Relaxed structures from a DFT study of Ca on Si's site in Si (Fd-3m)

They can include metastable forms and reference structures, such as a clean host or a free molecule. Learned potentials proposed many of the starting structures, and made any amorphous part.

A periodic cell (CaSi53, charge -2), relaxed in r2SCAN:
54
Lattice="8.1665 -8.1665 0 8.1665 0 8.1665 0 -8.1665 8.1665" pbc="T T T"
Ca 8.858 -7.481 1.782
Si 4.756 -3.41 1.894
Si 6.837 -5.459 2.606
Si 2.712 -1.33 2.609
Si 3.426 -4.739 3.341
Si 8.812 -10.275 3.404
Si 6.056 -7.519 3.402
Si 7.486 -8.845 4.708
Si 4.725 -6.128 4.735
Si 10.214 -6.119 4.719
Si 2.037 -3.442 4.739
Si 7.49 -3.36 4.739
Si 4.805 -0.676 4.736
Si 8.915 -12.996 6.135
Si 6.121 -10.212 6.074
Si 11.583 -10.219 6.075
Si 8.848 -7.485 6.092
Si 3.339 -7.418 6.132
Si 6.112 -4.751 6.075
Si 7.519 -11.585 7.392
Si 10.221 -8.862 7.437
Si 4.749 -8.811 7.391
Si 12.945 -6.164 7.381
Si 7.471 -6.112 7.437
Si 10.169 -3.387 7.382
Si 4.765 -3.401 7.456
Si 1.9 -6.268 7.587
Si 7.634 -0.529 7.594
Si 11.532 -12.965 8.715
Si 6.118 -12.94 8.694
Si 3.397 -10.21 8.693
Si 14.33 -10.169 8.714
Si 8.832 -10.213 8.801
Si 6.121 -7.5 8.802
Si 11.573 -7.472 8.796
Si 8.86 -4.759 8.796
Si 10.233 -11.576 10.124
Si 12.946 -8.865 10.118
Si 4.756 -6.099 10.121
Si 7.468 -3.387 10.119
Si 7.472 -8.862 10.181
Si 10.214 -6.118 10.173
Si 14.312 -12.944 11.516
Si 6.082 -10.25 11.508
Si 11.557 -10.186 11.516
Si 8.843 -7.488 11.535
Si 11.644 -15.605 11.58
Si 8.893 -12.856 11.58
Si 12.935 -11.565 12.85
Si 10.203 -8.839 12.911
Si 7.492 -6.13 12.912
Si 11.579 -12.919 14.236
Si 14.358 -15.72 14.301
Si 8.778 -10.138 14.303

A periodic cell (CaSi53), relaxed in r2SCAN:
54
Lattice="8.1665 -8.1665 0 8.1665 0 8.1665 0 -8.1665 8.1665" pbc="T T T"
Ca 9.031 -7.667 1.803
Si 7.112 -5.752 2.107
Si 4.575 -3.209 2.162
Si 2.764 -1.4 2.498
Si 8.885 -10.35 3.429
Si 6.071 -7.457 3.351
Si 3.353 -4.782 3.437
Si 7.531 -8.811 4.644
Si 10.174 -6.171 4.638
Si 4.743 -6.128 4.769
Si 7.486 -3.379 4.769
Si 2.012 -3.499 4.888
Si 4.865 -0.645 4.895
Si 6.141 -10.182 5.997
Si 11.588 -10.225 6.137
Si 8.85 -7.486 6.075
Si 3.33 -7.445 6.114
Si 6.113 -4.753 6.103
Si 8.816 -13.013 6.228
Si 10.148 -3.449 7.344
Si 7.452 -11.514 7.438
Si 4.811 -8.786 7.351
Si 10.206 -8.841 7.445
Si 7.487 -6.124 7.43
Si 12.879 -6.081 7.438
Si 4.771 -3.411 7.504
Si 1.886 -6.309 7.598
Si 7.673 -0.528 7.599
Si 3.385 -10.192 8.553
Si 11.514 -12.99 8.741
Si 14.354 -10.154 8.739
Si 5.931 -12.73 8.769
Si 8.83 -10.187 8.814
Si 6.139 -7.491 8.805
Si 11.554 -7.465 8.812
Si 8.854 -4.773 8.803
Si 10.213 -11.573 10.121
Si 12.941 -8.847 10.12
Si 4.764 -6.121 10.128
Si 7.487 -3.398 10.129
Si 7.488 -8.831 10.187
Si 10.197 -6.123 10.183
Si 8.821 -12.877 11.515
Si 14.298 -12.934 11.514
Si 11.562 -10.194 11.487
Si 11.719 -15.695 11.594
Si 6.144 -10.151 11.606
Si 8.836 -7.47 11.563
Si 12.924 -11.558 12.83
Si 10.215 -8.848 12.88
Si 7.473 -6.107 12.921
Si 11.545 -12.947 14.155
Si 8.809 -10.135 14.274
Si 14.38 -15.614 14.4

A periodic cell (CaSi53, atomic moments summing to 0.8 μB), relaxed in r2SCAN:
54
Lattice="8.1665 -8.1665 0 8.1665 0 8.1665 0 -8.1665 8.1665" pbc="T T T"
Ca 9.07 -7.728 1.606
Si 4.712 -3.354 2.004
Si 7.171 -5.808 2.195
Si 2.73 -1.352 2.648
Si 8.82 -10.292 3.45
Si 6.062 -7.476 3.38
Si 3.391 -4.76 3.387
Si 7.487 -8.811 4.716
Si 10.172 -6.115 4.715
Si 4.727 -6.124 4.761
Si 2.031 -3.461 4.815
Si 7.483 -3.359 4.759
Si 4.811 -0.671 4.8
Si 6.114 -10.195 6.065
Si 11.581 -10.219 6.122
Si 8.843 -7.476 6.106
Si 3.345 -7.441 6.117
Si 6.109 -4.744 6.093
Si 8.849 -12.996 6.162
Si 7.49 -11.548 7.423
Si 4.766 -8.796 7.406
Si 7.472 -6.106 7.444
Si 12.906 -6.121 7.419
Si 10.161 -3.399 7.407
Si 10.21 -8.845 7.452
Si 1.934 -6.237 7.531
Si 4.77 -3.404 7.491
Si 7.583 -0.576 7.511
Si 11.526 -12.969 8.749
Si 6.032 -12.84 8.742
Si 3.399 -10.2 8.708
Si 8.831 -10.195 8.813
Si 14.331 -10.162 8.754
Si 6.125 -7.482 8.812
Si 11.559 -7.466 8.812
Si 8.847 -4.759 8.812
Si 10.217 -11.568 10.128
Si 12.933 -8.847 10.132
Si 4.759 -6.102 10.138
Si 7.474 -3.389 10.142
Si 7.48 -8.835 10.179
Si 10.2 -6.115 10.179
Si 8.841 -12.861 11.541
Si 14.292 -12.924 11.531
Si 6.117 -10.195 11.548
Si 11.553 -10.188 11.505
Si 8.842 -7.477 11.548
Si 11.652 -15.608 11.609
Si 12.917 -11.548 12.856
Si 10.212 -8.839 12.894
Si 7.479 -6.114 12.901
Si 11.557 -12.91 14.227
Si 14.344 -15.648 14.317
Si 8.814 -10.147 14.278

A periodic cell (CaSi53, charge +2), relaxed in r2SCAN:
54
Lattice="8.1665 -8.1665 0 8.1665 0 8.1665 0 -8.1665 8.1665" pbc="T T T"
Ca 8.845 -7.492 1.827
Si 4.77 -3.389 2.117
Si 6.96 -5.594 2.396
Si 2.579 -1.208 2.399
Si 8.863 -10.3 3.432
Si 6.033 -7.47 3.43
Si 3.381 -4.784 3.417
Si 7.528 -8.806 4.714
Si 10.181 -6.153 4.701
Si 4.711 -6.099 4.834
Si 2.068 -3.457 4.838
Si 7.475 -3.336 4.819
Si 4.83 -0.689 4.822
Si 6.137 -10.196 6.039
Si 8.818 -12.992 6.146
Si 11.593 -10.208 6.143
Si 3.343 -7.514 6.142
Si 8.857 -7.475 6.113
Si 6.123 -4.74 6.141
Si 7.515 -11.513 7.423
Si 4.82 -8.818 7.422
Si 12.893 -6.129 7.42
Si 10.2 -3.44 7.418
Si 10.221 -8.834 7.458
Si 1.885 -6.285 7.494
Si 7.496 -6.112 7.458
Si 4.776 -3.391 7.516
Si 7.632 -0.532 7.461
Si 6.054 -12.838 8.698
Si 3.489 -10.276 8.694
Si 11.5 -12.999 8.774
Si 8.85 -10.181 8.818
Si 14.375 -10.124 8.782
Si 6.151 -7.485 8.819
Si 11.565 -7.463 8.821
Si 8.867 -4.767 8.82
Si 10.215 -11.56 10.131
Si 12.941 -8.828 10.139
Si 4.773 -6.118 10.132
Si 7.504 -3.39 10.139
Si 7.508 -8.826 10.179
Si 10.209 -6.121 10.184
Si 14.292 -12.911 11.499
Si 11.588 -10.207 11.499
Si 8.857 -7.475 11.549
Si 11.673 -15.65 11.575
Si 8.851 -12.829 11.574
Si 6.168 -10.162 11.574
Si 12.938 -11.562 12.853
Si 10.239 -8.851 12.857
Si 7.481 -6.093 12.858
Si 11.568 -12.93 14.199
Si 14.362 -15.596 14.296
Si 8.902 -10.135 14.294

A periodic cell (CaSi53, charge -1, atomic moments summing to 0.4 μB), relaxed in r2SCAN:
54
Lattice="8.1665 -8.1665 0 8.1665 0 8.1665 0 -8.1665 8.1665" pbc="T T T"
Ca 9.152 -7.793 1.636
Si 7.237 -5.87 2.06
Si 4.628 -3.268 2.057
Si 2.818 -1.443 2.684
Si 6.085 -7.449 3.351
Si 3.379 -4.757 3.409
Si 8.842 -10.299 3.452
Si 7.489 -8.806 4.686
Si 4.742 -6.129 4.743
Si 10.168 -6.119 4.687
Si 7.488 -3.375 4.742
Si 2.012 -3.472 4.844
Si 4.829 -0.649 4.843
Si 6.116 -10.185 6.047
Si 11.58 -10.22 6.129
Si 8.839 -7.474 6.092
Si 3.344 -7.421 6.103
Si 6.106 -4.744 6.089
Si 8.843 -12.996 6.197
Si 7.46 -11.543 7.436
Si 4.762 -8.787 7.38
Si 7.47 -6.107 7.443
Si 12.907 -6.095 7.433
Si 10.15 -3.4 7.375
Si 10.203 -8.84 7.451
Si 4.764 -3.404 7.497
Si 1.916 -6.269 7.56
Si 7.633 -0.559 7.557
Si 11.517 -12.976 8.737
Si 3.358 -10.165 8.657
Si 14.34 -10.157 8.737
Si 5.99 -12.798 8.788
Si 8.826 -10.195 8.814
Si 6.114 -7.482 8.812
Si 11.56 -7.462 8.81
Si 8.847 -4.751 8.809
Si 10.212 -11.576 10.13
Si 12.946 -8.843 10.127
Si 4.744 -6.106 10.144
Si 7.476 -3.378 10.144
Si 7.472 -8.837 10.184
Si 10.201 -6.111 10.181
Si 8.815 -12.885 11.518
Si 14.296 -12.929 11.528
Si 11.551 -10.181 11.492
Si 11.663 -15.64 11.62
Si 6.112 -10.181 11.576
Si 8.833 -7.47 11.551
Si 12.915 -11.547 12.845
Si 10.206 -8.837 12.893
Si 7.475 -6.112 12.922
Si 11.549 -12.917 14.209
Si 8.789 -10.148 14.263
Si 14.358 -15.647 14.364

A periodic cell (CaSi53, charge +2), relaxed in r2SCAN:
54
Lattice="8.1665 -8.1665 0 8.1665 0 8.1665 0 -8.1665 8.1665" pbc="T T T"
Ca 7.985 -7.924 0.85
Si 4.784 -3.366 2.086
Si 2.296 -0.773 2.226
Si 7.278 -5.696 2.453
Si 8.839 -10.18 3.387
Si 3.394 -4.736 3.392
Si 6.091 -7.455 3.457
Si 7.519 -8.799 4.762
Si 4.709 -6.094 4.794
Si 10.247 -6.067 4.83
Si 2.029 -3.41 4.769
Si 4.767 -0.668 4.778
Si 7.429 -3.283 4.86
Si 6.168 -10.17 6.119
Si 11.543 -10.197 6.114
Si 8.862 -7.442 6.131
Si 6.091 -4.748 6.141
Si 8.869 -12.954 6.164
Si 3.369 -7.44 6.183
Si 6.997 -1.268 6.854
Si 7.543 -11.521 7.474
Si 4.813 -8.794 7.461
Si 10.217 -8.815 7.474
Si 7.492 -6.087 7.473
Si 12.991 -6.114 7.526
Si 4.615 -3.499 7.487
Si 10.281 -3.399 7.521
Si 1.887 -6.274 7.592
Si 6.17 -12.852 8.839
Si 14.18 -10.322 8.795
Si 3.475 -10.161 8.818
Si 11.576 -7.456 8.833
Si 6.145 -7.444 8.846
Si 8.865 -4.741 8.826
Si 11.443 -13.025 8.858
Si 8.868 -10.16 8.854
Si 10.235 -11.508 10.2
Si 7.51 -8.796 10.19
Si 12.958 -8.803 10.161
Si 4.789 -6.079 10.191
Si 10.223 -6.092 10.186
Si 7.504 -3.379 10.164
Si 8.873 -7.455 11.546
Si 11.61 -15.541 11.605
Si 14.314 -12.886 11.557
Si 11.629 -10.176 11.56
Si 6.15 -10.13 11.561
Si 8.95 -12.782 11.687
Si 12.982 -11.526 12.927
Si 10.278 -8.777 12.881
Si 7.534 -6.08 12.891
Si 14.322 -15.586 14.245
Si 11.661 -12.892 14.319
Si 9.032 -10.166 14.291

A periodic cell (CaSi53, charge +2), relaxed in r2SCAN:
54
Lattice="8.1665 -8.1665 0 8.1665 0 8.1665 0 -8.1665 8.1665" pbc="T T T"
Ca 8.306 -8.086 1.062
Si 4.795 -3.391 2.068
Si 7.251 -5.738 2.35
Si 2.471 -0.962 2.38
Si 8.869 -10.255 3.432
Si 6.104 -7.479 3.423
Si 3.416 -4.769 3.386
Si 7.533 -8.817 4.742
Si 4.729 -6.125 4.789
Si 10.247 -6.096 4.79
Si 2.061 -3.465 4.798
Si 7.473 -3.363 4.779
Si 4.808 -0.703 4.769
Si 6.164 -10.184 6.094
Si 11.58 -10.22 6.112
Si 8.881 -7.467 6.111
Si 6.129 -4.771 6.111
Si 8.884 -12.99 6.175
Si 3.365 -7.46 6.168
Si 7.066 -1.124 6.963
Si 7.545 -11.531 7.445
Si 4.819 -8.801 7.444
Si 10.236 -8.836 7.454
Si 7.512 -6.113 7.455
Si 12.955 -6.109 7.487
Si 4.68 -3.503 7.469
Si 10.244 -3.399 7.491
Si 1.888 -6.3 7.596
Si 11.478 -13.035 8.817
Si 6.153 -12.866 8.783
Si 14.213 -10.308 8.8
Si 3.485 -10.194 8.781
Si 8.881 -10.182 8.827
Si 6.165 -7.466 8.829
Si 11.587 -7.474 8.815
Si 8.877 -4.766 8.817
Si 10.254 -11.536 10.161
Si 7.529 -8.819 10.169
Si 12.956 -8.826 10.154
Si 4.812 -6.093 10.161
Si 10.238 -6.116 10.175
Si 7.525 -3.401 10.157
Si 14.321 -12.901 11.547
Si 6.179 -10.166 11.537
Si 11.618 -10.194 11.542
Si 8.88 -7.471 11.534
Si 11.657 -15.554 11.596
Si 8.954 -12.851 11.599
Si 12.974 -11.541 12.903
Si 10.269 -8.802 12.875
Si 7.547 -6.087 12.877
Si 14.321 -15.561 14.24
Si 8.97 -10.194 14.243
Si 11.627 -12.891 14.286

A periodic cell (CaSi53, charge -1, atomic moments summing to 0.4 μB), relaxed in r2SCAN:
54
Lattice="8.1665 -8.1665 0 8.1665 0 8.1665 0 -8.1665 8.1665" pbc="T T T"
Ca 8.857 -7.485 1.748
Si 4.76 -3.403 1.978
Si 6.926 -5.558 2.465
Si 2.618 -1.247 2.473
Si 8.833 -10.292 3.413
Si 6.04 -7.499 3.411
Si 3.407 -4.759 3.379
Si 7.5 -8.833 4.695
Si 10.197 -6.135 4.697
Si 4.716 -6.136 4.78
Si 2.031 -3.451 4.783
Si 7.497 -3.35 4.786
Si 4.817 -0.669 4.785
Si 8.894 -13.004 6.149
Si 6.128 -10.204 6.057
Si 11.585 -10.223 6.098
Si 8.848 -7.485 6.093
Si 3.33 -7.438 6.149
Si 6.108 -4.748 6.098
Si 7.519 -11.562 7.396
Si 10.218 -8.856 7.441
Si 4.77 -8.814 7.395
Si 12.926 -6.155 7.392
Si 7.477 -6.115 7.441
Si 10.177 -3.407 7.391
Si 4.763 -3.403 7.483
Si 1.9 -6.266 7.588
Si 7.633 -0.533 7.596
Si 11.525 -12.974 8.733
Si 6.094 -12.901 8.688
Si 3.43 -10.236 8.687
Si 14.337 -10.164 8.732
Si 8.836 -10.205 8.809
Si 6.128 -7.497 8.808
Si 11.567 -7.473 8.805
Si 8.859 -4.765 8.805
Si 10.226 -11.575 10.13
Si 12.941 -8.86 10.126
Si 4.758 -6.108 10.129
Si 7.473 -3.392 10.128
Si 7.482 -8.851 10.183
Si 10.21 -6.122 10.179
Si 14.307 -12.942 11.518
Si 6.115 -10.217 11.547
Si 11.558 -10.191 11.518
Si 8.848 -7.486 11.549
Si 11.66 -15.637 11.584
Si 8.863 -12.841 11.584
Si 12.932 -11.566 12.851
Si 10.209 -8.844 12.913
Si 7.488 -6.125 12.912
Si 11.569 -12.93 14.219
Si 14.369 -15.697 14.319
Si 8.802 -10.13 14.318

A periodic cell (CaSi127), relaxed in r2SCAN:
128
Lattice="10.8887 -10.8887 0 10.8887 0 10.8887 0 -10.8887 10.8887" pbc="T T T"
Ca 11.607 -10.244 1.689
Si 7.469 -6.112 2.063
Si 4.757 -3.397 2.063
Si 9.726 -8.368 2.379
Si 2.587 -1.228 2.48
Si 11.549 -13.017 3.449
Si 8.768 -10.211 3.434
Si 6.114 -7.492 3.418
Si 3.391 -4.766 3.418
Si 10.218 -11.551 4.756
Si 12.911 -8.858 4.752
Si 7.444 -8.848 4.821
Si 4.756 -6.126 4.775
Si 10.206 -6.085 4.821
Si 2.037 -3.445 4.828
Si 7.487 -3.396 4.774
Si 4.807 -0.676 4.83
Si 8.842 -12.933 6.107
Si 14.294 -12.933 6.147
Si 11.567 -10.206 6.139
Si 3.396 -7.489 6.138
Si 8.841 -7.482 6.141
Si 6.122 -4.762 6.132
Si 11.562 -15.689 6.174
Si 6.089 -10.212 6.166
Si 10.207 -14.282 7.482
Si 7.492 -11.568 7.48
Si 12.93 -11.569 7.496
Si 4.733 -8.851 7.515
Si 10.203 -8.843 7.495
Si 15.641 -8.845 7.482
Si 2.035 -6.156 7.522
Si 7.481 -6.121 7.501
Si 12.928 -6.133 7.479
Si 4.765 -3.406 7.504
Si 10.209 -3.372 7.515
Si 7.517 -0.676 7.524
Si 8.837 -15.638 8.84
Si 6.131 -12.933 8.839
Si 11.605 -18.424 8.892
Si 14.292 -15.665 8.858
Si 11.565 -12.929 8.856
Si 17.024 -12.935 8.858
Si 3.349 -10.166 8.884
Si 8.846 -10.211 8.854
Si 14.29 -10.204 8.856
Si 6.111 -7.483 8.854
Si 11.57 -7.486 8.854
Si 8.843 -4.752 8.854
Si 10.238 -16.989 10.168
Si 7.479 -14.288 10.215
Si 12.932 -14.293 10.208
Si 10.205 -11.57 10.216
Si 15.655 -11.572 10.207
Si 4.78 -11.531 10.166
Si 18.351 -8.876 10.168
Si 7.482 -8.843 10.205
Si 12.93 -8.844 10.215
Si 4.767 -6.123 10.228
Si 10.204 -6.122 10.206
Si 15.65 -6.119 10.213
Si 7.481 -3.409 10.228
Si 12.893 -3.42 10.166
Si 1.944 -8.945 10.312
Si 10.306 -0.584 10.315
Si 8.769 -18.297 11.448
Si 3.451 -12.979 11.443
Si 14.263 -18.402 11.499
Si 19.76 -12.905 11.498
Si 17.013 -15.655 11.567
Si 6.117 -15.647 11.582
Si 11.564 -15.646 11.574
Si 8.841 -12.931 11.578
Si 14.29 -12.928 11.569
Si 6.131 -10.213 11.572
Si 11.568 -10.208 11.576
Si 17.006 -10.204 11.573
Si 8.849 -7.489 11.57
Si 14.291 -7.481 11.577
Si 11.573 -4.77 11.571
Si 12.952 -17.014 12.894
Si 10.207 -14.285 12.936
Si 15.653 -14.292 12.924
Si 7.488 -11.567 12.939
Si 12.93 -11.569 12.933
Si 18.375 -11.59 12.894
Si 4.764 -8.825 12.891
Si 10.207 -8.847 12.934
Si 15.645 -8.847 12.935
Si 7.485 -6.126 12.925
Si 12.928 -6.128 12.937
Si 10.185 -3.403 12.891
Si 14.379 -21.082 14.338
Si 17.015 -18.383 14.29
Si 11.571 -18.297 14.321
Si 19.743 -15.655 14.289
Si 8.851 -15.646 14.304
Si 14.283 -15.649 14.288
Si 6.125 -12.92 14.307
Si 11.568 -12.927 14.3
Si 17.009 -12.923 14.287
Si 8.85 -10.208 14.304
Si 14.288 -10.208 14.3
Si 11.569 -7.49 14.302
Si 15.654 -17.01 15.635
Si 18.37 -14.294 15.634
Si 12.928 -14.288 15.659
Si 10.212 -11.566 15.663
Si 15.649 -11.569 15.658
Si 7.487 -8.849 15.662
Si 12.927 -8.85 15.662
Si 10.209 -6.127 15.661
Si 14.292 -18.372 16.994
Si 19.744 -18.384 17.026
Si 17.011 -15.651 17.01
Si 8.848 -12.924 17.026
Si 14.279 -12.919 17.023
Si 11.567 -10.206 17.031
Si 17.049 -21.092 17.066
Si 11.57 -15.619 17.054
Si 18.375 -17.012 18.366
Si 15.648 -14.288 18.366
Si 12.924 -11.564 18.398
Si 10.211 -8.85 18.403
Si 17 -18.365 19.727
Si 14.293 -15.661 19.725
Si 19.786 -21.134 19.781
Si 11.526 -12.879 19.773

A periodic cell (CaSi127, charge +2), relaxed in r2SCAN:
128
Lattice="10.8887 -10.8887 0 10.8887 0 10.8887 0 -10.8887 10.8887" pbc="T T T"
Ca 11.563 -10.219 1.753
Si 7.454 -6.095 2.085
Si 4.793 -3.432 2.085
Si 9.691 -8.339 2.418
Si 2.554 -1.2 2.421
Si 6.105 -7.492 3.422
Si 3.397 -4.784 3.423
Si 11.579 -13.017 3.462
Si 8.76 -10.198 3.461
Si 10.233 -11.545 4.763
Si 12.902 -8.877 4.757
Si 7.431 -8.82 4.846
Si 4.757 -6.132 4.79
Si 10.177 -6.077 4.839
Si 2.07 -3.458 4.847
Si 7.493 -3.396 4.79
Si 4.814 -0.712 4.84
Si 8.845 -12.933 6.099
Si 3.389 -7.5 6.142
Si 6.126 -4.763 6.143
Si 11.552 -15.69 6.17
Si 14.3 -12.939 6.176
Si 6.088 -10.226 6.168
Si 11.568 -10.21 6.155
Si 8.838 -7.479 6.176
Si 10.207 -14.278 7.479
Si 7.5 -11.571 7.479
Si 12.931 -11.571 7.508
Si 4.739 -8.85 7.516
Si 10.206 -8.847 7.508
Si 15.635 -8.847 7.477
Si 2.04 -6.152 7.517
Si 7.472 -6.111 7.526
Si 12.93 -6.144 7.476
Si 4.778 -3.418 7.527
Si 10.208 -3.381 7.513
Si 7.507 -0.68 7.513
Si 8.835 -15.639 8.83
Si 6.139 -12.943 8.83
Si 11.552 -18.412 8.861
Si 14.287 -15.672 8.871
Si 11.564 -12.933 8.857
Si 17.032 -12.924 8.872
Si 3.368 -10.225 8.86
Si 8.845 -10.215 8.857
Si 14.291 -10.204 8.857
Si 6.106 -7.491 8.87
Si 11.573 -7.486 8.857
Si 8.854 -4.746 8.872
Si 10.225 -16.978 10.178
Si 7.488 -14.289 10.21
Si 12.93 -14.292 10.211
Si 4.801 -11.552 10.178
Si 10.208 -11.571 10.214
Si 15.651 -11.568 10.212
Si 1.924 -8.967 10.2
Si 18.334 -8.86 10.179
Si 7.487 -8.848 10.21
Si 12.93 -8.847 10.214
Si 4.741 -6.149 10.237
Si 10.209 -6.126 10.212
Si 15.648 -6.129 10.21
Si 7.509 -3.379 10.235
Si 12.917 -3.443 10.178
Si 10.296 -0.592 10.167
Si 14.216 -18.451 11.542
Si 8.755 -18.283 11.461
Si 3.494 -13.02 11.46
Si 19.807 -12.859 11.55
Si 6.123 -15.653 11.562
Si 17.013 -15.654 11.571
Si 11.56 -15.641 11.575
Si 8.846 -12.932 11.575
Si 14.289 -12.93 11.572
Si 6.137 -10.217 11.574
Si 11.568 -10.209 11.573
Si 17.001 -10.201 11.575
Si 8.848 -7.488 11.572
Si 14.291 -7.486 11.576
Si 11.577 -4.776 11.575
Si 12.925 -17.017 12.903
Si 10.208 -14.282 12.935
Si 15.653 -14.292 12.922
Si 7.496 -11.57 12.936
Si 12.93 -11.569 12.927
Si 18.374 -11.564 12.909
Si 4.762 -8.853 12.903
Si 10.209 -8.848 12.928
Si 15.643 -8.848 12.936
Si 7.486 -6.125 12.922
Si 12.93 -6.134 12.937
Si 10.214 -3.403 12.909
Si 14.374 -21.109 14.339
Si 17.008 -18.38 14.279
Si 11.559 -18.295 14.338
Si 14.287 -15.659 14.279
Si 8.852 -15.632 14.309
Si 19.739 -15.648 14.282
Si 6.146 -12.925 14.309
Si 11.57 -12.926 14.294
Si 17.018 -12.928 14.283
Si 8.852 -10.207 14.294
Si 14.286 -10.211 14.295
Si 11.567 -7.491 14.295
Si 15.653 -17.014 15.631
Si 12.929 -14.296 15.64
Si 18.372 -14.294 15.634
Si 15.656 -11.568 15.642
Si 7.482 -8.849 15.641
Si 10.209 -6.121 15.643
Si 10.212 -11.566 15.651
Si 12.928 -8.85 15.652
Si 14.29 -18.377 16.982
Si 19.727 -18.366 16.992
Si 17.012 -15.655 17.005
Si 8.862 -12.915 17.03
Si 14.3 -12.939 16.992
Si 11.569 -10.209 17.012
Si 17.045 -21.079 17.053
Si 11.587 -15.621 17.052
Si 12.947 -11.578 18.344
Si 10.199 -8.832 18.344
Si 18.373 -17.013 18.36
Si 15.653 -14.293 18.36
Si 19.765 -21.067 19.74
Si 16.995 -18.364 19.717
Si 14.302 -15.671 19.715
Si 11.599 -12.9 19.74

A periodic cell (CaSi127, charge -1, atomic moments summing to 0.4 μB), relaxed in r2SCAN:
128
Lattice="10.8887 -10.8887 0 10.8887 0 10.8887 0 -10.8887 10.8887" pbc="T T T"
Ca 11.894 -10.533 1.555
Si 7.456 -6.093 2.042
Si 4.712 -3.352 2.049
Si 9.965 -8.602 2.168
Si 2.815 -1.449 2.738
Si 8.806 -10.195 3.411
Si 6.127 -7.487 3.412
Si 3.395 -4.756 3.419
Si 11.555 -13.009 3.47
Si 10.212 -11.542 4.75
Si 7.463 -8.854 4.795
Si 12.905 -8.847 4.751
Si 4.762 -6.122 4.764
Si 10.214 -6.1 4.795
Si 2.03 -3.451 4.832
Si 7.484 -3.398 4.763
Si 4.812 -0.667 4.832
Si 8.851 -12.923 6.109
Si 14.294 -12.932 6.146
Si 6.108 -10.207 6.149
Si 11.568 -10.205 6.136
Si 3.401 -7.484 6.133
Si 8.847 -7.486 6.131
Si 6.123 -4.761 6.131
Si 11.567 -15.691 6.187
Si 10.203 -14.283 7.486
Si 7.492 -11.569 7.483
Si 12.931 -11.568 7.497
Si 4.75 -8.847 7.495
Si 10.206 -8.844 7.494
Si 15.645 -8.84 7.486
Si 2.034 -6.16 7.531
Si 7.485 -6.124 7.494
Si 12.93 -6.13 7.484
Si 4.765 -3.402 7.505
Si 10.206 -3.388 7.495
Si 7.522 -0.671 7.53
Si 8.836 -15.632 8.848
Si 6.123 -12.923 8.845
Si 11.596 -18.418 8.898
Si 14.294 -15.661 8.863
Si 11.563 -12.926 8.855
Si 17.024 -12.932 8.863
Si 3.368 -10.151 8.865
Si 8.844 -10.207 8.854
Si 14.288 -10.201 8.856
Si 6.117 -7.483 8.855
Si 11.567 -7.481 8.855
Si 8.842 -4.757 8.855
Si 10.218 -16.997 10.184
Si 7.472 -14.286 10.217
Si 12.929 -14.29 10.21
Si 10.204 -11.566 10.216
Si 15.654 -11.566 10.21
Si 4.765 -11.525 10.166
Si 18.359 -8.854 10.183
Si 7.482 -8.844 10.212
Si 12.928 -8.842 10.215
Si 4.77 -6.121 10.232
Si 10.205 -6.119 10.212
Si 15.648 -6.111 10.216
Si 7.481 -3.409 10.232
Si 12.888 -3.403 10.165
Si 1.973 -8.923 10.289
Si 10.284 -0.614 10.289
Si 14.271 -18.393 11.512
Si 8.774 -18.3 11.508
Si 3.406 -12.933 11.456
Si 19.755 -12.911 11.512
Si 17.015 -15.655 11.575
Si 6.1 -15.63 11.586
Si 11.564 -15.648 11.574
Si 8.838 -12.927 11.578
Si 14.291 -12.928 11.572
Si 6.123 -10.21 11.575
Si 11.566 -10.204 11.58
Si 17.011 -10.201 11.574
Si 8.845 -7.483 11.576
Si 14.289 -7.477 11.577
Si 11.572 -4.761 11.575
Si 12.944 -17.019 12.906
Si 10.206 -14.287 12.934
Si 15.654 -14.29 12.933
Si 7.481 -11.569 12.942
Si 12.931 -11.567 12.935
Si 18.383 -11.58 12.906
Si 4.757 -8.83 12.907
Si 10.203 -8.843 12.939
Si 15.65 -8.842 12.934
Si 7.486 -6.124 12.941
Si 12.931 -6.12 12.94
Si 10.194 -3.393 12.907
Si 17.009 -18.382 14.299
Si 11.558 -18.332 14.298
Si 8.849 -15.652 14.299
Si 14.282 -15.651 14.289
Si 19.744 -15.647 14.297
Si 6.115 -12.922 14.308
Si 11.565 -12.926 14.299
Si 17.015 -12.919 14.288
Si 8.843 -10.206 14.303
Si 14.288 -10.202 14.3
Si 11.568 -7.482 14.302
Si 14.371 -21.079 14.359
Si 15.649 -17.01 15.646
Si 18.373 -14.287 15.645
Si 12.929 -14.287 15.658
Si 10.208 -11.562 15.662
Si 15.65 -11.566 15.657
Si 7.486 -8.845 15.668
Si 12.924 -8.846 15.663
Si 10.208 -6.124 15.668
Si 14.284 -18.376 16.999
Si 19.74 -18.378 17.031
Si 11.569 -15.635 17.038
Si 17.01 -15.648 17.014
Si 8.845 -12.927 17.021
Si 14.28 -12.917 17.025
Si 11.566 -10.204 17.033
Si 17.052 -21.093 17.077
Si 18.37 -17.007 18.377
Si 15.647 -14.285 18.372
Si 12.925 -11.561 18.4
Si 10.209 -8.846 18.404
Si 16.994 -18.363 19.736
Si 14.286 -15.65 19.733
Si 19.781 -21.123 19.787
Si 11.515 -12.896 19.751
